Relaxed structures: CaY2As2

Films of CaY2As2 were cut with (100) or (101) faces. Each has the bulk's composition, and bare surfaces. Indices refer to the conventional cell of the ordered crystal (P4/mbm). The in-plane lattice was held at the bulk's, and all atoms relaxed.

The (101) surface of CaY2As2 (P4/mbm), 10.5 Å film, relaxed in r2SCAN:
30
Lattice="7.8475 0 0 0 8.7991 0 0 0 22.8386" pbc="T T F"
As 1.064 2.086 6.578
Ca 3.66 3.492 6.605
Y 5.015 6.897 6.871
As 6.459 4.658 7.405
Y 2.777 0.388 7.823
Y 6.581 1.717 8.066
As 2.723 5.946 8.089
Ca 0.1 7.007 8.592
Y 1.243 3.627 9.262
As 5.292 8.127 9.347
Y 5.163 4.978 9.935
As 1.274 0.62 10.148
Ca 4.015 1.721 10.647
As 6.719 2.784 11.053
Y 2.847 7.148 11.074
As 2.796 4.135 11.785
Y 6.771 8.57 11.764
Ca 0.091 5.198 12.192
As 5.198 6.299 12.691
Y 1.239 1.941 12.903
As 1.369 7.591 13.492
Y 5.167 3.292 13.577
Ca 4.023 8.711 14.246
As 6.647 0.973 14.749
Y 2.658 5.202 14.773
Y 6.7 6.531 15.016
As 2.535 2.261 15.434
Y 1.092 0.022 15.968
Ca 7.584 3.427 16.234
As 4.988 4.833 16.26

The (101) surface of CaY2As2 (P4/mbm), 10.5 Å film, relaxed in PBEsol:
30
Lattice="7.7535 0 0 0 8.69 0 0 0 22.8386" pbc="T T F"
As 1.071 2.069 6.613
Ca 3.653 3.43 6.694
Y 5.011 6.764 6.899
As 6.432 4.533 7.471
Y 2.716 0.316 7.874
As 2.704 5.861 8.123
Y 6.581 1.627 8.197
Ca 0.077 6.897 8.647
Y 1.233 3.605 9.297
As 5.179 7.984 9.388
Y 5.078 4.91 9.956
As 1.18 0.635 10.14
Ca 3.946 1.689 10.64
As 6.639 2.736 11.063
Y 2.775 7.058 11.053
As 2.762 4.097 11.776
Y 6.652 8.465 11.785
Ca 0.069 5.144 12.198
As 5.057 6.198 12.699
Y 1.201 1.924 12.882
Y 5.109 3.228 13.541
As 1.302 7.54 13.45
Ca 3.953 8.626 14.191
Y 2.704 5.206 14.642
As 6.581 0.972 14.716
Y 6.593 6.517 14.964
As 2.555 2.3 15.367
Y 1.135 0.069 15.939
Ca 7.53 3.403 16.145
As 4.947 4.764 16.226
